Relaxed structures: Cu2HgGeS4

In Cu2HgGeS4, one Ge atom in 5 was replaced by Mo or Ag. All runs used one cell of 40 atoms, in which the atoms and the lattice relaxed.

Mo substituting for Ge in Cu2HgGeS4 (I-42m), 1 in 5, relaxed in r2SCAN:
{"group": "I-4", "cell": {"a": 12.391, "c": 10.406}, "sites": [["Cu", "2c", 0, 0.5, 0.25], ["Cu", "2d", 0, 0.5, 0.75], ["Cu", "8g", 0.098, 0.2, 0.2499], ["Cu", "8g", 0.1029, 0.2035, 0.7529], ["Ge", "8g", 0.1029, 0.7007, 0.9995], ["Hg", "2a", 0, 0, 0], ["Hg", "8g", 0.0981, 0.6977, 0.4875], ["Mo", "2b", 0, 0, 0.5], ["S", "8g", 0.0299, 0.3434, 0.1374], ["S", "8g", 0.0474, 0.8656, 0.3636], ["S", "8g", 0.0546, 0.8352, 0.8648], ["S", "8g", 0.0644, 0.3549, 0.6342], ["S", "8g", 0.239, 0.7438, 0.1332]]}

Mo substituting for Ge in Cu2HgGeS4 (I-42m), 1 in 5, relaxed in PBEsol:
{"group": "I-4", "cell": {"a": 12.268, "c": 10.369}, "sites": [["Cu", "2c", 0, 0.5, 0.25], ["Cu", "2d", 0, 0.5, 0.75], ["Cu", "8g", 0.0978, 0.1992, 0.2503], ["Cu", "8g", 0.1027, 0.2036, 0.7525], ["Ge", "8g", 0.1027, 0.701, 0.9997], ["Hg", "2a", 0, 0, 0], ["Hg", "8g", 0.0988, 0.6973, 0.4891], ["Mo", "2b", 0, 0, 0.5], ["S", "8g", 0.0315, 0.3435, 0.1396], ["S", "8g", 0.0479, 0.8652, 0.3635], ["S", "8g", 0.0537, 0.8367, 0.8628], ["S", "8g", 0.0627, 0.3546, 0.6354], ["S", "8g", 0.2406, 0.7442, 0.1353]]}

Mo substituting for Ge in Cu2HgGeS4 (I-42m), 1 in 5, relaxed in r2SCAN+rVV10:
{"group": "I-4", "cell": {"a": 12.347, "c": 10.334}, "sites": [["Cu", "2c", 0, 0.5, 0.25], ["Cu", "2d", 0, 0.5, 0.75], ["Cu", "8g", 0.0978, 0.1996, 0.2502], ["Cu", "8g", 0.1028, 0.2038, 0.7531], ["Ge", "8g", 0.1032, 0.7009, 0.9995], ["Hg", "2a", 0, 0, 0], ["Hg", "8g", 0.0981, 0.6971, 0.487], ["Mo", "2b", 0, 0, 0.5], ["S", "8g", 0.0297, 0.3431, 0.1381], ["S", "8g", 0.0479, 0.8654, 0.3632], ["S", "8g", 0.0545, 0.8353, 0.8644], ["S", "8g", 0.064, 0.3549, 0.6343], ["S", "8g", 0.2398, 0.7438, 0.1334]]}

Mo substituting for Ge in Cu2HgGeS4 (I-42m), 1 in 5, relaxed in HSE06:
{"group": "I-4", "cell": {"a": 12.405, "c": 10.531}, "sites": [["Cu", "2c", 0, 0.5, 0.25], ["Cu", "2d", 0, 0.5, 0.75], ["Cu", "8g", 0.0992, 0.2006, 0.2491], ["Cu", "8g", 0.1021, 0.2029, 0.7528], ["Ge", "8g", 0.1024, 0.7006, 0.9995], ["Hg", "2a", 0, 0, 0], ["Hg", "8g", 0.0987, 0.6975, 0.4904], ["Mo", "2b", 0, 0, 0.5], ["S", "8g", 0.0307, 0.3438, 0.1332], ["S", "8g", 0.0468, 0.8641, 0.368], ["S", "8g", 0.0549, 0.8352, 0.8681], ["S", "8g", 0.0649, 0.3548, 0.6312], ["S", "8g", 0.2379, 0.7441, 0.1301]]}

Ag substituting for Ge in Cu2HgGeS4 (I-42m), 1 in 5, relaxed in r2SCAN:
{"group": "I-4", "cell": {"a": 12.276, "c": 10.652}, "sites": [["Ag", "2b", 0, 0, 0.5], ["Cu", "2c", 0, 0.5, 0.25], ["Cu", "2d", 0, 0.5, 0.75], ["Cu", "8g", 0.0967, 0.2045, 0.243], ["Cu", "8g", 0.1049, 0.2035, 0.76], ["Ge", "8g", 0.1023, 0.6968, 0.9996], ["Hg", "2a", 0, 0, 0], ["Hg", "8g", 0.0911, 0.7136, 0.4893], ["S", "8g", 0.0358, 0.3498, 0.1284], ["S", "8g", 0.0486, 0.8615, 0.3438], ["S", "8g", 0.0562, 0.833, 0.8684], ["S", "8g", 0.0624, 0.3532, 0.6364], ["S", "8g", 0.2398, 0.2586, 0.3696]]}

Ag substituting for Ge in Cu2HgGeS4 (I-42m), 1 in 5, relaxed in PBEsol:
{"group": "I-4", "cell": {"a": 12.155, "c": 10.603}, "sites": [["Ag", "2b", 0, 0, 0.5], ["Cu", "2c", 0, 0.5, 0.25], ["Cu", "2d", 0, 0.5, 0.75], ["Cu", "8g", 0.0974, 0.2036, 0.2434], ["Cu", "8g", 0.104, 0.2033, 0.7591], ["Ge", "8g", 0.1023, 0.697, 0.9997], ["Hg", "2a", 0, 0, 0], ["Hg", "8g", 0.0927, 0.7122, 0.4903], ["S", "8g", 0.0374, 0.3497, 0.1308], ["S", "8g", 0.0483, 0.8615, 0.3456], ["S", "8g", 0.0555, 0.8346, 0.8662], ["S", "8g", 0.0609, 0.3526, 0.6378], ["S", "8g", 0.2408, 0.2575, 0.3673]]}

Ag substituting for Ge in Cu2HgGeS4 (I-42m), 1 in 5, relaxed in r2SCAN+rVV10:
{"group": "I-4", "cell": {"a": 12.215, "c": 10.6}, "sites": [["Ag", "2b", 0, 0, 0.5], ["Cu", "2c", 0, 0.5, 0.25], ["Cu", "2d", 0, 0.5, 0.75], ["Cu", "8g", 0.0971, 0.2046, 0.2422], ["Cu", "8g", 0.1045, 0.2041, 0.7609], ["Ge", "8g", 0.1023, 0.6964, 0.9999], ["Hg", "2a", 0, 0, 0], ["Hg", "8g", 0.0908, 0.7149, 0.4895], ["S", "8g", 0.0366, 0.3502, 0.1282], ["S", "8g", 0.0485, 0.8623, 0.3426], ["S", "8g", 0.0563, 0.8329, 0.8684], ["S", "8g", 0.0619, 0.353, 0.6367], ["S", "8g", 0.2396, 0.2582, 0.3693]]}

Ag substituting for Ge in Cu2HgGeS4 (I-42m), 1 in 5, relaxed in HSE06:
{"group": "I-4", "cell": {"a": 12.329, "c": 10.697}, "sites": [["Ag", "2b", 0, 0, 0.5], ["Cu", "2c", 0, 0.5, 0.25], ["Cu", "2d", 0, 0.5, 0.75], ["Cu", "8g", 0.0964, 0.2047, 0.2452], ["Cu", "8g", 0.1056, 0.2028, 0.7584], ["Ge", "8g", 0.1022, 0.6979, 0.9992], ["Hg", "2a", 0, 0, 0], ["Hg", "8g", 0.0927, 0.71, 0.4891], ["S", "8g", 0.0347, 0.3485, 0.1268], ["S", "8g", 0.0488, 0.8601, 0.3482], ["S", "8g", 0.0561, 0.8334, 0.8702], ["S", "8g", 0.063, 0.3534, 0.6326], ["S", "8g", 0.2405, 0.2594, 0.3726]]}
